Relaxed structures: In2GaAlP4

One point defect at a time was put into In2GaAlP4: In vacancy; Ga interstitial. The perfect cell has 32 atoms. Its lattice was held, and the atoms relaxed.

In2GaAlP4 (Amm2), relaxed in vdW-DF2 (VASP):
{"group": "Amm2", "cell": {"a": 4.124, "b": 8.243, "c": 11.753}, "sites": [["Al", "2a", 0, 0, 0.0003], ["Ga", "2a", 0, 0, 0.4998], ["In", "4e", 0.5, 0.2492, 0.25], ["P", "2b", 0.5, 0, 0.1121], ["P", "2b", 0.5, 0, 0.615], ["P", "4d", 0, 0.2475, 0.8863]]}

A neutral In vacancy in In2GaAlP4 (Amm2), 32-atom cell, relaxed in r2SCAN (our DFT code):
31
Lattice="-8.0215 0 0 4.0108 -8.0185 0 0 0 11.4094" pbc="T T T"
Ga -4.02 -3.966 0.047
Ga 0.009 -3.966 0.047
Al -4.019 -0.036 0.035
Al 0.008 -0.036 0.035
P -4.014 -6.015 1.311
P 0.003 -6.015 1.311
P -4.145 -2.007 1.374
P 0.134 -2.007 1.374
In -2.005 -2.012 2.783
In -2.005 -6.141 2.861
In 2.005 -5.87 2.869
P 2.005 -7.988 4.374
P -2.005 -4.044 4.379
P -6.016 -3.788 4.373
P -6.016 -0.234 4.355
Al -4.026 -3.973 5.664
Al 0.015 -3.973 5.664
Ga -8.002 -0.037 5.668
Ga -4.03 -0.037 5.668
P -4.01 -6.014 6.965
P -0.001 -6.014 6.965
P -3.99 -2.004 7.029
P -0.021 -2.004 7.029
In -2.005 -5.997 8.541
In 2.005 -6.039 8.538
In -6.016 -2.002 8.564
In -2.005 -1.999 8.596
P -2.005 -8.003 10.105
P 2.005 -8.016 10.132
P -2.005 -4.009 10.127
P 2.005 -4.026 10.099

A neutral In vacancy in In2GaAlP4 (Amm2), 32-atom cell, relaxed in PBEsol (our DFT code):
31
Lattice="-8.0001 0 0 4 -7.9963 0 0 0 11.3518" pbc="T T T"
Ga -4.012 -3.945 0.06
Ga 0.012 -3.945 0.06
Al -4.012 -0.048 0.051
Al 0.012 -0.048 0.051
P -4.005 -5.996 1.315
P 0.005 -5.996 1.315
P -4.197 -2.005 1.414
P 0.197 -2.005 1.414
In -2 -2.005 2.742
In -2 -6.146 2.859
In 2 -5.83 2.872
P 2 -7.964 4.343
P -2 -4.034 4.345
P -6 -3.682 4.301
P -6 -0.317 4.29
Al -4.029 -3.955 5.62
Al 0.029 -3.955 5.62
Ga -7.969 -0.046 5.624
Ga -4.031 -0.046 5.624
P -4 -6 6.916
P 0 -6 6.916
P -3.978 -1.998 6.998
P -0.022 -1.998 6.998
In -2 -5.968 8.49
In 2 -6.033 8.488
In -6 -1.997 8.527
In -2 -1.994 8.557
P 2 -4.024 10.048
P -2 -7.971 10.052
P -2 -3.993 10.088
P -2 -0.001 10.091

A neutral In vacancy in In2GaAlP4 (Amm2), 32-atom cell, relaxed in vdW-DF2 (VASP):
31
Lattice="-8.2473 0 0 4.1236 -8.2433 0 0 0 11.7528" pbc="T T T"
Al -4.132 -0.034 0.031
Al 0.009 -0.034 0.031
Ga -4.138 -4.062 0.052
Ga 0.014 -4.062 0.052
P -4.124 -6.198 1.337
P 0.001 -6.198 1.337
P -4.279 -2.031 1.417
P 0.156 -2.031 1.417
In -2.062 -6.3 2.942
In 2.062 -6.047 2.938
In -2.062 -2.068 2.871
P -6.185 -0.264 4.447
P 2.062 -8.214 4.508
P -2.062 -4.152 4.538
P -6.185 -3.94 4.543
Al -4.135 -4.09 5.845
Al 0.012 -4.09 5.845
Ga -8.214 -0.039 5.829
Ga -4.157 -0.039 5.829
P -4.118 -6.167 7.177
P -0.005 -6.167 7.177
P -4.105 -2.079 7.23
P -0.019 -2.079 7.23
In -2.062 -6.166 8.81
In 2.062 -6.216 8.796
In -6.185 -2.053 8.819
In -2.062 -2.048 8.844
P -2.062 -8.23 10.43
P -2.062 -4.109 10.428
P 2.062 -4.137 10.394
P -2.062 -0.002 10.453

A neutral In vacancy in In2GaAlP4 (Amm2), 32-atom cell, relaxed in LDA (CP2K):
31
Lattice="-7.9456 0 0 3.9728 -7.941 0 0 0 11.2802" pbc="T T T"
Ga -3.986 -3.915 0.062
Ga 0.013 -3.915 0.062
Al -3.986 -0.051 0.053
Al 0.013 -0.051 0.053
P -3.977 -5.957 1.304
P 0.005 -5.957 1.304
P -4.179 -1.989 1.413
P 0.207 -1.989 1.413
In -1.986 -1.991 2.724
In -1.986 -6.1 2.84
In 1.986 -5.792 2.852
P 1.986 -7.909 4.315
P -1.986 -4.004 4.32
P -5.959 -3.657 4.269
P -5.959 -0.318 4.253
Al -4.003 -3.929 5.582
Al 0.031 -3.929 5.582
Ga -7.911 -0.043 5.586
Ga -4.007 -0.043 5.586
P -3.972 -5.957 6.871
P -0.001 -5.957 6.871
P -3.951 -1.986 6.949
P -0.021 -1.986 6.949
In 1.986 -5.995 8.436
In -1.986 -5.927 8.439
In -5.959 -1.983 8.471
In -1.986 -1.98 8.502
P -1.986 -7.917 9.992
P -1.986 -3.964 10.028
P 1.986 -3.996 9.985
P -1.986 -0.004 10.034

A neutral Ga interstitial in In2GaAlP4 (Amm2), 32-atom cell, relaxed in r2SCAN (our DFT code):
{"group": "Cmm2", "cell": {"a": 8.022, "b": 16.037, "c": 11.409}, "sites": [["Al", "2a", 0, 0, 0.9999], ["Al", "2b", 0, 0.5, 0.0108], ["Al", "4e", 0, 0.2532, 0.4939], ["Ga", "2a", 0, 0, 0.495], ["Ga", "2a", 0, 0, 0.7514], ["Ga", "2b", 0, 0.5, 0.4972], ["Ga", "4e", 0, 0.2491, 0.0028], ["In", "8f", 0.2405, 0.3708, 0.7502], ["In", "8f", 0.2483, 0.125, 0.2497], ["P", "4c", 0.25, 0.25, 0.3838], ["P", "4c", 0.25, 0.25, 0.8898], ["P", "4d", 0.2397, 0.5, 0.8896], ["P", "4d", 0.2492, 0.5, 0.3848], ["P", "4e", 0, 0.1238, 0.1136], ["P", "4e", 0, 0.1298, 0.6122], ["P", "4e", 0, 0.3735, 0.1175], ["P", "4e", 0, 0.3756, 0.6101]]}

A neutral Ga interstitial in In2GaAlP4 (Amm2), 32-atom cell, relaxed in PBEsol (our DFT code):
{"group": "Cmm2", "cell": {"a": 8.0, "b": 15.993, "c": 11.352}, "sites": [["Al", "2a", 0, 0, 0.9995], ["Al", "2b", 0, 0.5, 0.0115], ["Al", "4e", 0, 0.2535, 0.4938], ["Ga", "2a", 0, 0, 0.4956], ["Ga", "2a", 0, 0, 0.7507], ["Ga", "2b", 0, 0.5, 0.4971], ["Ga", "4e", 0, 0.2491, 0.0027], ["In", "8f", 0.2406, 0.3708, 0.7503], ["In", "8f", 0.2481, 0.1249, 0.2497], ["P", "4c", 0.25, 0.25, 0.3833], ["P", "4c", 0.25, 0.25, 0.8898], ["P", "4d", 0.2395, 0.5, 0.8892], ["P", "4d", 0.2494, 0.5, 0.3849], ["P", "4e", 0, 0.1239, 0.1137], ["P", "4e", 0, 0.13, 0.6124], ["P", "4e", 0, 0.3732, 0.1179], ["P", "4e", 0, 0.3758, 0.6103]]}

A neutral Ga interstitial in In2GaAlP4 (Amm2), 32-atom cell, relaxed in vdW-DF2 (VASP):
{"group": "Cmm2", "cell": {"a": 8.247, "b": 16.487, "c": 11.753}, "sites": [["Al", "2a", 0, 0, 0.0048], ["Al", "2b", 0, 0.5, 0.0087], ["Al", "4e", 0, 0.2531, 0.494], ["Ga", "2a", 0, 0, 0.4898], ["Ga", "2a", 0, 0, 0.746], ["Ga", "2b", 0, 0.5, 0.497], ["Ga", "4e", 0, 0.2489, 0.0035], ["In", "8f", 0.2395, 0.3693, 0.7505], ["In", "8f", 0.25, 0.1252, 0.2499], ["P", "4c", 0.25, 0.25, 0.3854], ["P", "4c", 0.25, 0.25, 0.8917], ["P", "4d", 0.2423, 0.5, 0.8922], ["P", "4d", 0.2468, 0.5, 0.3834], ["P", "4e", 0, 0.1232, 0.1155], ["P", "4e", 0, 0.1321, 0.6106], ["P", "4e", 0, 0.3743, 0.6089], ["P", "4e", 0, 0.3748, 0.1162]]}

A neutral Ga interstitial in In2GaAlP4 (Amm2), 32-atom cell, relaxed in LDA (CP2K):
{"group": "Cmm2", "cell": {"a": 7.946, "b": 15.882, "c": 11.28}, "sites": [["Al", "2a", 0, 0, 0.9999], ["Al", "2b", 0, 0.5, 0.0113], ["Al", "4e", 0, 0.2533, 0.4938], ["Ga", "2a", 0, 0, 0.4953], ["Ga", "2a", 0, 0, 0.7511], ["Ga", "2b", 0, 0.5, 0.4971], ["Ga", "4e", 0, 0.2491, 0.0028], ["In", "8f", 0.2405, 0.3708, 0.7502], ["In", "8f", 0.2482, 0.125, 0.2497], ["P", "4c", 0.25, 0.25, 0.3838], ["P", "4c", 0.25, 0.25, 0.8899], ["P", "4d", 0.2397, 0.5, 0.8896], ["P", "4d", 0.2493, 0.5, 0.3847], ["P", "4e", 0, 0.1239, 0.1137], ["P", "4e", 0, 0.1299, 0.6122], ["P", "4e", 0, 0.3734, 0.1176], ["P", "4e", 0, 0.3756, 0.61]]}
